Computed properties of MoZrSnSe6 (P312)

MoZrSnSe6 was built from HfZrSnSe6 (P312; itself made from ZrSe2 by substitution) by replacing Hf by Mo.

VASP relaxed the cell in r2SCAN+rVV10, with PBE PAW potentials (Se, Zr_sv, Mo_sv, Sn_d), a 450 eV cutoff, Gaussian smearing of 0.02 eV. That geometry also served for the hybrid HSE06 (VASP). A copy was also relaxed with rev-vdW-DF2 (VASP).

Computing times, on virtual CPUs of a shared Intel Xeon server
Method | k-points | One run
r2SCAN+rVV10 (VASP) | 4×4×4 | not given
rev-vdW-DF2 (VASP) | 4×4×4 | not given
TM (VASP) | 4×4×4 | not given
r2SCAN (GPAW) | 4×4×4 | 5 min on 2 CPUs
HSE06 (VASP) | 3×3×2 | not given
One run is the wall time to compute the 9-atom cell from scratch, at fixed geometry with those k-points, plus any analysis of its bands, orbitals and charges, which differs between methods.

A machine-learned potential finds that this structure, once disturbed, distorts and gains at least 6 meV per atom.

The crystal is trigonal, P312 (No. 149), with a = 6.569 Å, c = 5.892 Å. Its sites are Se 6l (0.6583, 0.0164, 0.259); Zr 1c (1/3, 2/3, 0); Sn 1a (0, 0, 0); Mo 1e (2/3, 1/3, 0). Zr has 6 Se at 2.69 Å; Sn has 6 Se at 2.76 Å; Mo has 6 Se at 2.56 Å.

At 0 K, rev-vdW-DF2 finds no imaginary vibration at the zone centre.

Property | r2SCAN+rVV10 | HSE06 | rev-vdW-DF2
Band gap (eV) | 0.00 | 0.29 | 0.00
Formation energy (eV/atom) | −0.738 | n/a | −0.636
Volume per atom (Å³) | 24.47 | n/a | 24.13
Bulk modulus (GPa) | 36 | n/a | 38
Shear modulus (GPa) | 21 | n/a | 20
Highest TO phonon at Γ (cm⁻¹) | n/a | n/a | 233

It has no band gap in r2SCAN+rVV10.